Tetragonal LaNiRhGe2 from first principles

The starting structure is that of LaPdRhGe2 (P4/nmm), with Pd replaced by Ni.

Method
VASP relaxed the atoms and the lattice in PBE, with PBE PAW potentials (Ni_pv, Ge_d, Rh_pv, La), a 520 eV cutoff, Gaussian smearing of 0.1 eV and 6×6×3 k-points along the computed cell's own vectors. The spins are collinear and spin–orbit coupling is left out, so no moment has an orbital part. An atom's moment is the part within a sphere round it, so the atoms' moments needn't add up to the cell's.

Computing times, on virtual CPUs of a shared server
Method | k-points | Work | Runs | Total CPU time
PBE (VASP) | 6×6×3 | 1 cell of 10 atoms, relaxed | 5 | 4 h
A total includes any relaxation, mostly from another method's geometry, and further runs for band edges, spin states, other properties or references, whose cells and meshes can differ.

The PBE formation energy is against the pure elements, each relaxed by the same method, and has no fitted corrections. In a test on known compounds, such values lay typically 0.05 eV per atom from measured enthalpies, and over 0.18 in one case of ten. It doesn't show whether the crystal is stable against other compounds.

Structure
The crystal is tetragonal, P4/nmm (No. 129, origin choice 1), with a = 4.239 Å, c = 9.986 Å. These and the sites are of the conventional cell, and the computed one has 10 atoms.

Element | Site | Position | Spin moment in PBE (μB)
Ni | 2c | 1/2, 0, 0.3784 | 0.00
Ge | 2b | 0, 0, 1/2 | 0.00
Ge | 2c | 1/2, 0, 0.1346 | 0.00
Rh | 2a | 0, 0, 0 | 0.00
La | 2c | 0, 1/2, 0.2594 | 0.00

Results
Net spin moment of the 10-atom cell: PBE gives 0.00 μB
Formation energy: PBE gives −0.828 eV/atom
Volume: PBE gives 17.95 Å³ per atom

In PBE the state given has no atom with a moment of 0.1 μB or more, and no gap or one of under 0.1 eV. Its spins started with sizes of 1.5 μB on Ni. The crystal was first relaxed from a start with parallel spins, and two other patterns of signs were then tried at that geometry. Both ended with much the same moments as the first. An order that wasn't tried may lie lower. The relaxation kept the symmetry of the atoms and their starting spins. Any distortions of under 0.02 Å were then averaged out.